Relaxed structures: YSi2

In YSi2, every Si atom was replaced by Ge or Sn. Each began in the structure of YSi2, and the atoms and the lattice relaxed within its symmetry.

YSi2 (P6/mmm), relaxed in BLYP (Quantum ESPRESSO):
{"group": "P6/mmm", "cell": {"a": 4.184, "c": 4.044}, "sites": [["Si", "2d", "1/3", "2/3", 0.5], ["Y", "1a", 0, 0, 0]]}

YSi2 (P6/mmm), relaxed in SCAN (GPAW):
{"group": "P6/mmm", "cell": {"a": 4.056, "c": 3.996}, "sites": [["Si", "2d", "1/3", "2/3", 0.5], ["Y", "1a", 0, 0, 0]]}

YSi2 (P6/mmm), relaxed in r2SCAN-L (VASP):
{"group": "P6/mmm", "cell": {"a": 4.075, "c": 3.963}, "sites": [["Si", "2d", "1/3", "2/3", 0.5], ["Y", "1a", 0, 0, 0]]}

YGe2 (P6/mmm), unstable to distortion according to a learned potential, relaxed in BLYP (Quantum ESPRESSO):
{"group": "P6/mmm", "cell": {"a": 4.497, "c": 3.994}, "sites": [["Ge", "2d", "1/3", "2/3", 0.5], ["Y", "1a", 0, 0, 0]]}

YGe2 (P6/mmm), unstable to distortion according to a learned potential, relaxed in SCAN (GPAW):
{"group": "P6/mmm", "cell": {"a": 4.367, "c": 3.883}, "sites": [["Ge", "2d", "1/3", "2/3", 0.5], ["Y", "1a", 0, 0, 0]]}

YGe2 (P6/mmm), unstable to distortion according to a learned potential, relaxed in r2SCAN-L (VASP):
{"group": "P6/mmm", "cell": {"a": 4.387, "c": 3.903}, "sites": [["Ge", "2d", "1/3", "2/3", 0.5], ["Y", "1a", 0, 0, 0]]}

YSn2 (P6/mmm), unstable to distortion according to a learned potential, relaxed in PBEsol (GPAW):
{"group": "P6/mmm", "cell": {"a": 5.19, "c": 3.328}, "sites": [["Sn", "2d", "1/3", "2/3", 0.5], ["Y", "1a", 0, 0, 0]]}

YSn2 (P6/mmm), unstable to distortion according to a learned potential, relaxed in BLYP (Quantum ESPRESSO):
{"group": "P6/mmm", "cell": {"a": 5.38, "c": 3.491}, "sites": [["Sn", "2d", "1/3", "2/3", 0.5], ["Y", "1a", 0, 0, 0]]}

YSn2 (P6/mmm), unstable to distortion according to a learned potential, relaxed in SCAN (GPAW):
{"group": "P6/mmm", "cell": {"a": 5.21, "c": 3.392}, "sites": [["Sn", "2d", "1/3", "2/3", 0.5], ["Y", "1a", 0, 0, 0]]}

YSn2 (P6/mmm), unstable to distortion according to a learned potential, relaxed in r2SCAN-L (VASP):
{"group": "P6/mmm", "cell": {"a": 5.26, "c": 3.377}, "sites": [["Sn", "2d", "1/3", "2/3", 0.5], ["Y", "1a", 0, 0, 0]]}

YGe2 (P6/mmm), held on the lattice of YSi2, relaxed in r2SCAN (VASP):
{"group": "P6/mmm", "cell": {"a": 4.079, "c": 3.982}, "sites": [["Ge", "2d", "1/3", "2/3", 0.5], ["Y", "1a", 0, 0, 0]]}

YGe2 (P6/mmm), held on the lattice of YSi2, relaxed in PBEsol (GPAW):
{"group": "P6/mmm", "cell": {"a": 4.079, "c": 3.875}, "sites": [["Ge", "2d", "1/3", "2/3", 0.5], ["Y", "1a", 0, 0, 0]]}

YGe2 (P6/mmm), held on the lattice of YSi2, relaxed in BLYP (Quantum ESPRESSO):
{"group": "P6/mmm", "cell": {"a": 4.184, "c": 4.044}, "sites": [["Ge", "2d", "1/3", "2/3", 0.5], ["Y", "1a", 0, 0, 0]]}

YGe2 (P6/mmm), held on the lattice of YSi2, relaxed in SCAN (GPAW):
{"group": "P6/mmm", "cell": {"a": 4.056, "c": 3.996}, "sites": [["Ge", "2d", "1/3", "2/3", 0.5], ["Y", "1a", 0, 0, 0]]}

YGe2 (P6/mmm), held on the lattice of YSi2, relaxed in r2SCAN-L (VASP):
{"group": "P6/mmm", "cell": {"a": 4.076, "c": 3.962}, "sites": [["Ge", "2d", "1/3", "2/3", 0.5], ["Y", "1a", 0, 0, 0]]}
